Relaxed structures: NbMoN2

Biaxial strain was applied to NbMoN2 in the (0001) plane. Positive strain is tensile. The atoms and the rest of the lattice relaxed, so that the only stress is the imposed one.

NbMoN2 (P-3m1), unstable to distortion according to a learned potential, relaxed in r2SCAN (VASP):
{"group": "P-3m1", "cell": {"a": 2.888, "c": 5.757}, "sites": [["Mo", "1a", 0, 0, 0], ["N", "2d", "1/3", "2/3", 0.7546], ["Nb", "1b", 0, 0, 0.5]]}

NbMoN2 (P-3m1), -2% biaxial strain in the (0001) plane, relaxed in r2SCAN (VASP):
{"group": "P-3m1", "cell": {"a": 2.83, "c": 5.814}, "sites": [["Mo", "1a", 0, 0, 0], ["N", "2d", "1/3", "2/3", 0.755], ["Nb", "1b", 0, 0, 0.5]]}

NbMoN2 (P-3m1), -2% biaxial strain in the (0001) plane, relaxed in PBEsol (GPAW):
{"group": "P-3m1", "cell": {"a": 2.806, "c": 5.766}, "sites": [["Mo", "1a", 0, 0, 0], ["N", "2d", "1/3", "2/3", 0.755], ["Nb", "1b", 0, 0, 0.5]]}

NbMoN2 (P-3m1), -2% biaxial strain in the (0001) plane, relaxed in AM05 (SIESTA):
{"group": "P-3m1", "cell": {"a": 2.808, "c": 5.781}, "sites": [["Mo", "1a", 0, 0, 0], ["N", "2d", "1/3", "2/3", 0.7557], ["Nb", "1b", 0, 0, 0.5]]}

NbMoN2 (P-3m1), -1% biaxial strain in the (0001) plane, relaxed in r2SCAN (VASP):
{"group": "P-3m1", "cell": {"a": 2.859, "c": 5.786}, "sites": [["Mo", "1a", 0, 0, 0], ["N", "2d", "1/3", "2/3", 0.7548], ["Nb", "1b", 0, 0, 0.5]]}

NbMoN2 (P-3m1), -1% biaxial strain in the (0001) plane, relaxed in PBEsol (GPAW):
{"group": "P-3m1", "cell": {"a": 2.835, "c": 5.739}, "sites": [["Mo", "1a", 0, 0, 0], ["N", "2d", "1/3", "2/3", 0.7549], ["Nb", "1b", 0, 0, 0.5]]}

NbMoN2 (P-3m1), -1% biaxial strain in the (0001) plane, relaxed in AM05 (SIESTA):
{"group": "P-3m1", "cell": {"a": 2.837, "c": 5.75}, "sites": [["Mo", "1a", 0, 0, 0], ["N", "2d", "1/3", "2/3", 0.7555], ["Nb", "1b", 0, 0, 0.5]]}

NbMoN2 (P-3m1), +1% biaxial strain in the (0001) plane, relaxed in r2SCAN (VASP):
{"group": "P-3m1", "cell": {"a": 2.917, "c": 5.729}, "sites": [["Mo", "1a", 0, 0, 0], ["N", "2d", "1/3", "2/3", 0.7543], ["Nb", "1b", 0, 0, 0.5]]}

NbMoN2 (P-3m1), +1% biaxial strain in the (0001) plane, relaxed in PBEsol (GPAW):
{"group": "P-3m1", "cell": {"a": 2.892, "c": 5.685}, "sites": [["Mo", "1a", 0, 0, 0], ["N", "2d", "1/3", "2/3", 0.7544], ["Nb", "1b", 0, 0, 0.5]]}

NbMoN2 (P-3m1), +1% biaxial strain in the (0001) plane, relaxed in AM05 (SIESTA):
{"group": "P-3m1", "cell": {"a": 2.894, "c": 5.695}, "sites": [["Mo", "1a", 0, 0, 0], ["N", "2d", "1/3", "2/3", 0.7552], ["Nb", "1b", 0, 0, 0.5]]}

NbMoN2 (P-3m1), +2% biaxial strain in the (0001) plane, relaxed in r2SCAN (VASP):
{"group": "P-3m1", "cell": {"a": 2.946, "c": 5.701}, "sites": [["Mo", "1a", 0, 0, 0], ["N", "2d", "1/3", "2/3", 0.7539], ["Nb", "1b", 0, 0, 0.5]]}

NbMoN2 (P-3m1), +2% biaxial strain in the (0001) plane, relaxed in PBEsol (GPAW):
{"group": "P-3m1", "cell": {"a": 2.92, "c": 5.658}, "sites": [["Mo", "1a", 0, 0, 0], ["N", "2d", "1/3", "2/3", 0.7542], ["Nb", "1b", 0, 0, 0.5]]}

NbMoN2 (P-3m1), +2% biaxial strain in the (0001) plane, relaxed in AM05 (SIESTA):
{"group": "P-3m1", "cell": {"a": 2.923, "c": 5.669}, "sites": [["Mo", "1a", 0, 0, 0], ["N", "2d", "1/3", "2/3", 0.755], ["Nb", "1b", 0, 0, 0.5]]}

NbMoN2 (P-3m1), +2% biaxial strain in the (0001) plane, other dimensions held, relaxed in r2SCAN (VASP):
{"group": "P-3m1", "cell": {"a": 2.946, "c": 5.757}, "sites": [["Mo", "1a", 0, 0, 0], ["N", "2d", "1/3", "2/3", 0.7541], ["Nb", "1b", 0, 0, 0.5]]}

NbMoN2 (P-3m1), +2% biaxial strain in the (0001) plane, other dimensions held, relaxed in PBEsol (GPAW):
{"group": "P-3m1", "cell": {"a": 2.92, "c": 5.711}, "sites": [["Mo", "1a", 0, 0, 0], ["N", "2d", "1/3", "2/3", 0.7543], ["Nb", "1b", 0, 0, 0.5]]}

NbMoN2 (P-3m1), +2% biaxial strain in the (0001) plane, other dimensions held, relaxed in AM05 (SIESTA):
{"group": "P-3m1", "cell": {"a": 2.923, "c": 5.722}, "sites": [["Mo", "1a", 0, 0, 0], ["N", "2d", "1/3", "2/3", 0.7551], ["Nb", "1b", 0, 0, 0.5]]}
